Relaxed structures: Pb2CoWO6

In Pb2CoWO6, every Co atom was replaced by Mn, Ni or Cu. Each began in the structure of Pb2CoWO6, and the atoms and the lattice relaxed within its symmetry.

Pb2CoWO6 (C2/m), spin-polarized, relaxed in PBEsol (VASP):
{"group": "C2/m", "cell": {"a": 9.652, "b": 5.587, "c": 5.653, "beta": 125.7}, "sites": [["Co", "2a", 0, 0, 0], ["O", "4i", 0.2433, 0.5, 0.7959], ["O", "8j", 0.0291, 0.2559, 0.2884], ["Pb", "4i", 0.2496, 0.5, 0.2559], ["W", "2d", 0, 0.5, 0.5]]}

Pb2MnWO6 (C2/m), spin-polarized, relaxed in PBEsol (VASP):
{"group": "C2/m", "cell": {"a": 9.751, "b": 5.658, "c": 5.775, "beta": 125.65}, "sites": [["Mn", "2a", 0, 0, 0], ["O", "4i", 0.2369, 0.5, 0.809], ["O", "8j", 0.0421, 0.2586, 0.3089], ["Pb", "4i", 0.2494, 0, 0.7368], ["W", "2d", 0, 0.5, 0.5]]}

Pb2NiWO6 (C2/m), spin-polarized, relaxed in PBEsol (VASP):
{"group": "C2/m", "cell": {"a": 9.646, "b": 5.569, "c": 5.64, "beta": 125.63}, "sites": [["Ni", "2a", 0, 0, 0], ["O", "4i", 0.2424, 0.5, 0.7969], ["O", "8j", 0.0302, 0.2555, 0.2895], ["Pb", "4i", 0.2496, 0.5, 0.2562], ["W", "2d", 0, 0.5, 0.5]]}

Pb2CuWO6 (C2/m), spin-polarized, unstable to distortion according to a learned potential, relaxed in PBEsol (VASP):
{"group": "C2/m", "cell": {"a": 9.529, "b": 5.671, "c": 5.81, "beta": 126.87}, "sites": [["Cu", "2a", 0, 0, 0], ["O", "4i", 0.247, 0.5, 0.8119], ["O", "8j", 0.0392, 0.2597, 0.3072], ["Pb", "4i", 0.2499, 0.5, 0.2601], ["W", "2d", 0, 0.5, 0.5]]}
